Crystal record: Hf2ZrPd3Zn6 (Imm2)

Hf2ZrPd3Zn6 was built from TiPdZn2 (F-43m) by replacing 33.3% of the Ti by Zr in an ordered pattern, then replacing Ti by Hf.

How was it computed?
Structure relaxed by r2SCAN in our DFT code. Relaxed separately: the hybrid HSE06 (our DFT code) and PBEsol (our DFT code).

Computing times, on virtual CPUs of a shared AMD EPYC server
Method | k-points | One run
r2SCAN (our DFT code) | 7×7×7 | 4 min on 1 CPU
PBEsol (our DFT code) | 7×7×7 | 2.5 min on 1 CPU
TM (VASP) | 7×7×7 | not given
r2SCAN+rVV10 (our DFT code) | 7×7×7 | 2.2 min on 2 CPUs
HSE06 (our DFT code) | 7×7×7 | 78 s on 16 CPUs
HISS (our DFT code) | 7×7×7 | 86 s on 16 CPUs
One run is the wall time to compute the 12-atom cell from scratch, at fixed geometry with those k-points, plus any analysis of its bands, orbitals and charges, which differs between methods.

HSE06 tends to make a metal's bands too wide and its moments too large, so a GGA is often nearer to measurement. The density of states is a broadened average over interpolated bands, and can be 20% or more from the value at the Fermi level itself.

What does the calculation predict?
Property | r2SCAN | HSE06 | PBEsol
Formation energy (eV/atom) | −0.452 | −0.503 | −0.444
Volume per atom (Å³) | 15.88 | 16.14 | 15.60
Bulk modulus (GPa) | n/a | n/a | 142
Density of states within 0.4 eV of E_F (states/eV per atom) | 0.40 | 0.34 | 0.42
Shear modulus (GPa) | n/a | n/a | 28
Debye temperature from elasticity (K) | n/a | n/a | 225

It has no band gap in r2SCAN. It has none in HSE06 or HISS either.

What is known of its stability?
At 0 K, r2SCAN finds no imaginary vibration at the zone centre, though the machine-learned potential PET-MAD-S 1.6 finds a vibration that is very soft or unstable.

Where are the atoms?
The crystal is orthorhombic (Imm2). Its primitive cell in POSCAR format:
Hf2ZrPd3Zn6
1.0
0 -3.1625 3.1625
-6.3463 0 0
3.1732 -3.166 -6.3284
Zr Hf Zn Pd
1 2 6 3
Direct
0 0.0004 0
0.3331 0.3329 0.6662
0.6669 0.6668 0.3338
0.6658 0.1659 0.3315
0 0.4992 0
0.3342 0.8344 0.6685
0.8326 0.581 0.6652
0.1674 0.9158 0.3348
0.5 0.2538 0
0.5 0.7447 0
0.8317 0.0843 0.6634
0.1683 0.4209 0.3366